Relaxed structures: MgHf2O5

Films of MgHf2O5 were cut with (001) or (010) faces. Each has the bulk's composition, and bare surfaces. The in-plane lattice was held at the bulk's, and all atoms relaxed.

MgHf2O5 (Cmcm), relaxed in PBE (VASP):
{"group": "Cmcm", "cell": {"a": 3.97, "b": 10.345, "c": 10.47}, "sites": [["Hf", "8f", 0, 0.1369, 0.0679], ["Mg", "4c", 0, 0.1853, 0.75], ["O", "4c", 0, 0.2266, 0.25], ["O", "8f", 0, 0.0489, 0.6131], ["O", "8f", 0, 0.3067, 0.5664]]}

The (001) surface of MgHf2O5 (Cmcm), 10.5 Å film, relaxed in PBE (VASP):
16
Lattice="3.9697 0 0 -1.9848 5.1728 0 0 0 22.1095" pbc="T T F"
O 0 3.206 6.342
Hf 1.985 3.674 6.669
O 0 0.309 7.026
Mg 0 1.769 8.303
O 1.985 2.744 8.444
O 0 0.503 9.877
O 0 3.183 10.37
Hf 1.985 3.749 10.373
Hf 0 1.424 11.736
O 1.985 1.99 11.74
O 1.985 4.67 12.232
O 0 2.429 13.665
Mg 1.985 3.404 13.807
O 1.985 4.863 15.083
Hf 0 1.499 15.44
O 1.985 1.967 15.767

The (010) surface of MgHf2O5 (Cmcm), 10.4 Å film, relaxed in PBE (VASP):
32
Lattice="10.4699 0 0 0 3.9697 0 0 0 22.3686" pbc="T T F"
O 0.898 0 6.358
O 4.337 0 6.358
Mg 2.617 0 7.207
Hf 5.765 0 7.577
Hf 9.94 0 7.577
O 7.852 0 7.958
O 5.91 1.985 8.081
O 9.795 1.985 8.081
O 2.617 1.985 8.774
Mg 7.852 1.985 9.148
O 0.614 0 9.277
O 4.621 0 9.277
Hf 0.786 1.985 9.801
Hf 4.449 1.985 9.801
O 6.437 1.985 10.654
O 9.268 1.985 10.654
O 1.202 1.985 11.715
O 4.033 1.985 11.715
Hf 6.021 1.985 12.568
Hf 9.684 1.985 12.568
O 5.849 0 13.092
O 9.856 0 13.092
Mg 2.617 1.985 13.22
O 7.852 1.985 13.594
O 0.675 1.985 14.287
O 4.56 1.985 14.287
O 2.617 0 14.41
Hf 0.53 0 14.791
Hf 4.705 0 14.791
Mg 7.852 0 15.161
O 6.133 0 16.011
O 9.572 0 16.011
